Relaxed structures: V3W5

In V3W5, a fraction x of the W atoms was replaced by Cr. Every composition used one cell of 8 atoms with 5 of these sites, and the atoms and the lattice relaxed.

V3Cr2W3 (Fmmm), relaxed in PBEsol (GPAW):
{"group": "Fmmm", "cell": {"a": 6.04, "b": 8.426, "c": 8.579}, "sites": [["Cr", "8e", 0.25, 0.25, 0], ["V", "4b", 0, 0, 0.5], ["V", "8c", 0, 0.25, 0.25], ["W", "4a", 0, 0, 0], ["W", "8d", 0.25, 0, 0.25]]}

V3Cr3W2 (R-3m), relaxed in PBEsol (GPAW):
{"group": "R-3m", "cell": {"a": 8.342, "c": 5.201}, "sites": [["Cr", "9d", 0, 0.5, 0.5], ["V", "9e", 0, 0.5, 0], ["W", "3a", 0, 0, 0], ["W", "3b", 0, 0, 0.5]]}

V3Cr4W (Im-3m), relaxed in PBEsol (GPAW):
{"group": "Im-3m", "cell": {"a": 5.834}, "sites": [["Cr", "8c", 0.25, 0.25, 0.25], ["V", "6b", 0, 0, 0.5], ["W", "2a", 0, 0, 0]]}
